Relaxed structures: GaAlP2

In GaAlP2, every P atom was replaced by As or Sb. Each began in the structure of GaAlP2, and the atoms and the lattice relaxed within its symmetry.

GaAlP2 (P3m1), relaxed in HSE06 (our DFT code):
{"group": "P3m1", "cell": {"a": 3.859, "c": 19.042}, "sites": [["Al", "1a", 0, 0, 0.4999], ["Al", "1a", 0, 0, 0.8333], ["Al", "1c", "2/3", "1/3", 0.6667], ["Ga", "1a", 0, 0, 0.1668], ["Ga", "1c", "2/3", "1/3", 0.0003], ["Ga", "1c", "2/3", "1/3", 0.3335], ["P", "1a", 0, 0, 0.2916], ["P", "1a", 0, 0, 0.6248], ["P", "1a", 0, 0, 0.9582], ["P", "1c", "2/3", "1/3", 0.125], ["P", "1c", "2/3", "1/3", 0.4583], ["P", "1c", "2/3", "1/3", 0.7915]]}

GaAlP2 (P3m1), relaxed in r2SCAN+SOC (our DFT code):
{"group": "P3m1", "cell": {"a": 3.854, "c": 19.041}, "sites": [["Al", "1a", 0, 0, 0.4996], ["Al", "1a", 0, 0, 0.8337], ["Al", "1c", "2/3", "1/3", 0.6668], ["Ga", "1a", 0, 0, 0.1668], ["Ga", "1c", "2/3", "1/3", 0.0007], ["Ga", "1c", "2/3", "1/3", 0.3332], ["P", "1a", 0, 0, 0.2914], ["P", "1a", 0, 0, 0.6246], ["P", "1a", 0, 0, 0.9586], ["P", "1c", "2/3", "1/3", 0.1252], ["P", "1c", "2/3", "1/3", 0.4578], ["P", "1c", "2/3", "1/3", 0.7917]]}

GaAlP2 (P3m1), relaxed in LDA (CP2K):
{"group": "P3m1", "cell": {"a": 3.818, "c": 18.877}, "sites": [["Al", "1a", 0, 0, 0.4996], ["Al", "1a", 0, 0, 0.8338], ["Al", "1c", "2/3", "1/3", 0.6668], ["Ga", "1a", 0, 0, 0.1669], ["Ga", "1c", "2/3", "1/3", 0.0008], ["Ga", "1c", "2/3", "1/3", 0.3332], ["P", "1a", 0, 0, 0.2913], ["P", "1a", 0, 0, 0.6245], ["P", "1a", 0, 0, 0.9586], ["P", "1c", "2/3", "1/3", 0.1252], ["P", "1c", "2/3", "1/3", 0.4577], ["P", "1c", "2/3", "1/3", 0.7916]]}

GaAlAs2 (P3m1), relaxed in HSE06 (our DFT code):
{"group": "P3m1", "cell": {"a": 4.008, "c": 19.784}, "sites": [["Al", "1a", 0, 0, 0.5], ["Al", "1a", 0, 0, 0.8331], ["Al", "1c", "2/3", "1/3", 0.6667], ["As", "1a", 0, 0, 0.2917], ["As", "1a", 0, 0, 0.6248], ["As", "1a", 0, 0, 0.9579], ["As", "1c", "2/3", "1/3", 0.125], ["As", "1c", "2/3", "1/3", 0.4585], ["As", "1c", "2/3", "1/3", 0.7914], ["Ga", "1a", 0, 0, 0.1669], ["Ga", "1c", "2/3", "1/3", 0.0002], ["Ga", "1c", "2/3", "1/3", 0.3337]]}

GaAlAs2 (P3m1), relaxed in r2SCAN+SOC (our DFT code):
{"group": "P3m1", "cell": {"a": 4.0, "c": 19.765}, "sites": [["Al", "1a", 0, 0, 0.4998], ["Al", "1a", 0, 0, 0.8333], ["Al", "1c", "2/3", "1/3", 0.6667], ["As", "1a", 0, 0, 0.2916], ["As", "1a", 0, 0, 0.6247], ["As", "1a", 0, 0, 0.9582], ["As", "1c", "2/3", "1/3", 0.1251], ["As", "1c", "2/3", "1/3", 0.4582], ["As", "1c", "2/3", "1/3", 0.7915], ["Ga", "1a", 0, 0, 0.1669], ["Ga", "1c", "2/3", "1/3", 0.0005], ["Ga", "1c", "2/3", "1/3", 0.3336]]}

GaAlAs2 (P3m1), relaxed in LDA (CP2K):
{"group": "P3m1", "cell": {"a": 3.967, "c": 19.598}, "sites": [["Al", "1a", 0, 0, 0.4998], ["Al", "1a", 0, 0, 0.8333], ["Al", "1c", "2/3", "1/3", 0.6666], ["As", "1a", 0, 0, 0.2916], ["As", "1a", 0, 0, 0.6246], ["As", "1a", 0, 0, 0.9582], ["As", "1c", "2/3", "1/3", 0.1251], ["As", "1c", "2/3", "1/3", 0.4583], ["As", "1c", "2/3", "1/3", 0.7914], ["Ga", "1a", 0, 0, 0.1669], ["Ga", "1c", "2/3", "1/3", 0.0005], ["Ga", "1c", "2/3", "1/3", 0.3335]]}

GaAlSb2 (P3m1), relaxed in HSE06 (our DFT code):
{"group": "P3m1", "cell": {"a": 4.339, "c": 21.443}, "sites": [["Al", "1a", 0, 0, 0.4995], ["Al", "1a", 0, 0, 0.8339], ["Al", "1c", "2/3", "1/3", 0.6668], ["Ga", "1a", 0, 0, 0.1668], ["Ga", "1c", "2/3", "1/3", 0.0009], ["Ga", "1c", "2/3", "1/3", 0.333], ["Sb", "1a", 0, 0, 0.2913], ["Sb", "1a", 0, 0, 0.6245], ["Sb", "1a", 0, 0, 0.9589], ["Sb", "1c", "2/3", "1/3", 0.1252], ["Sb", "1c", "2/3", "1/3", 0.4575], ["Sb", "1c", "2/3", "1/3", 0.7917]]}

GaAlSb2 (P3m1), relaxed in r2SCAN+SOC (our DFT code):
{"group": "P3m1", "cell": {"a": 4.337, "c": 21.465}, "sites": [["Al", "1a", 0, 0, 0.4993], ["Al", "1a", 0, 0, 0.8342], ["Al", "1c", "2/3", "1/3", 0.6668], ["Ga", "1a", 0, 0, 0.1669], ["Ga", "1c", "2/3", "1/3", 0.0012], ["Ga", "1c", "2/3", "1/3", 0.3328], ["Sb", "1a", 0, 0, 0.2911], ["Sb", "1a", 0, 0, 0.6243], ["Sb", "1a", 0, 0, 0.9592], ["Sb", "1c", "2/3", "1/3", 0.1253], ["Sb", "1c", "2/3", "1/3", 0.457], ["Sb", "1c", "2/3", "1/3", 0.7918]]}

GaAlSb2 (P3m1), relaxed in LDA (CP2K):
{"group": "P3m1", "cell": {"a": 4.283, "c": 21.202}, "sites": [["Al", "1a", 0, 0, 0.4992], ["Al", "1a", 0, 0, 0.8343], ["Al", "1c", "2/3", "1/3", 0.6669], ["Ga", "1a", 0, 0, 0.1669], ["Ga", "1c", "2/3", "1/3", 0.0012], ["Ga", "1c", "2/3", "1/3", 0.3327], ["Sb", "1a", 0, 0, 0.2911], ["Sb", "1a", 0, 0, 0.6243], ["Sb", "1a", 0, 0, 0.9593], ["Sb", "1c", "2/3", "1/3", 0.1253], ["Sb", "1c", "2/3", "1/3", 0.457], ["Sb", "1c", "2/3", "1/3", 0.7918]]}

GaAlAs2 (P3m1), held on the lattice of GaAlP2, relaxed in HSE06 (our DFT code):
{"group": "P3m1", "cell": {"a": 3.859, "c": 19.042}, "sites": [["Al", "1a", 0, 0, 0.5], ["Al", "1a", 0, 0, 0.8332], ["Al", "1c", "2/3", "1/3", 0.6667], ["As", "1a", 0, 0, 0.2916], ["As", "1a", 0, 0, 0.6247], ["As", "1a", 0, 0, 0.958], ["As", "1c", "2/3", "1/3", 0.125], ["As", "1c", "2/3", "1/3", 0.4583], ["As", "1c", "2/3", "1/3", 0.7914], ["Ga", "1a", 0, 0, 0.1669], ["Ga", "1c", "2/3", "1/3", 0.0004], ["Ga", "1c", "2/3", "1/3", 0.3337]]}

GaAlAs2 (P3m1), held on the lattice of GaAlP2, relaxed in r2SCAN+SOC (our DFT code):
{"group": "P3m1", "cell": {"a": 3.854, "c": 19.041}, "sites": [["Al", "1a", 0, 0, 0.4998], ["Al", "1a", 0, 0, 0.8335], ["Al", "1c", "2/3", "1/3", 0.6668], ["As", "1a", 0, 0, 0.2914], ["As", "1a", 0, 0, 0.6245], ["As", "1a", 0, 0, 0.9583], ["As", "1c", "2/3", "1/3", 0.1251], ["As", "1c", "2/3", "1/3", 0.4579], ["As", "1c", "2/3", "1/3", 0.7914], ["Ga", "1a", 0, 0, 0.167], ["Ga", "1c", "2/3", "1/3", 0.0007], ["Ga", "1c", "2/3", "1/3", 0.3335]]}

GaAlAs2 (P3m1), held on the lattice of GaAlP2, relaxed in LDA (CP2K):
{"group": "P3m1", "cell": {"a": 3.818, "c": 18.877}, "sites": [["Al", "1a", 0, 0, 0.4999], ["Al", "1a", 0, 0, 0.8333], ["Al", "1c", "2/3", "1/3", 0.6667], ["As", "1a", 0, 0, 0.2916], ["As", "1a", 0, 0, 0.6245], ["As", "1a", 0, 0, 0.958], ["As", "1c", "2/3", "1/3", 0.125], ["As", "1c", "2/3", "1/3", 0.4583], ["As", "1c", "2/3", "1/3", 0.7913], ["Ga", "1a", 0, 0, 0.1671], ["Ga", "1c", "2/3", "1/3", 0.0006], ["Ga", "1c", "2/3", "1/3", 0.3337]]}
